Computed properties of Mg3LuTi2N3O3 (C2/m)

This crystal was built from MgScNO (P4/mmm) by replacing 33.3% of the Sc by Lu in an ordered pattern, then replacing Sc by Ti.

Method
Structure relaxed by r2SCAN in a DFT program. Relaxed separately: the hybrid HSE06 and the machine-learned potential SevenNet-0.

Computing times, on virtual CPUs of a shared AMD EPYC server
Method | k-points | One run
r2SCAN | 8×8×6 | 1.9 min on 1 CPU
r2SCAN+D3(BJ) | 8×8×6 | 1.9 min on 2 CPUs
HSE06 | 8×8×6 | 76 s on 8 CPUs
HISS | 8×8×6 | 79 s on 8 CPUs
SevenNet-0 | n/a | under 1 s on 1 CPU
One run is the wall time to compute the 12-atom cell from scratch, at fixed geometry with those k-points, plus any analysis of its bands, orbitals and charges, which differs between methods.

HSE06 tends to make a metal's bands too wide and its moments too large, so a GGA is often nearer to measurement. The density of states is a broadened average over interpolated bands, and can be 20% or more from the value at the Fermi level itself.

Structure
{"space_group": "C2/m (No. 12)", "abc_angstrom": [9.728, 4.355, 6.144], "angles": [90, 108.91, 90], "sites": [["N", "4i", 0.1726, 0, 0.3454], ["N", "2b", 0, 0.5, 0], ["O", "4i", 0.1719, 0, 0.8268], ["O", "2d", 0, 0.5, 0.5], ["Mg", "4i", 0.3348, 0, 0.1691], ["Mg", "2c", 0, 0, 0.5], ["Lu", "2a", 0, 0, 0], ["Ti", "4i", 0.3302, 0, 0.6578]]}

Properties
Property | Method and value
Formation energy (eV/atom) | r2SCAN gives −2.259, HSE06 gives −2.084, SevenNet-0 gives −2.055
Volume per atom (Å³) | r2SCAN gives 10.26, HSE06 gives 10.23, SevenNet-0 gives 10.49
Bulk modulus (GPa) | r2SCAN gives 198, SevenNet-0 gives 200
Density of states within 0.4 eV of E_F (states/eV per atom) | r2SCAN gives 0.30, HSE06 gives 0.19
Shear modulus (GPa) | r2SCAN gives 146, SevenNet-0 gives 96

It has no band gap in r2SCAN, and the states at the Fermi level are mainly Ti d. It has none in HSE06 or HISS either.

Stability
At 0 K, SevenNet-0 finds no imaginary vibration in a supercell of 48 atoms.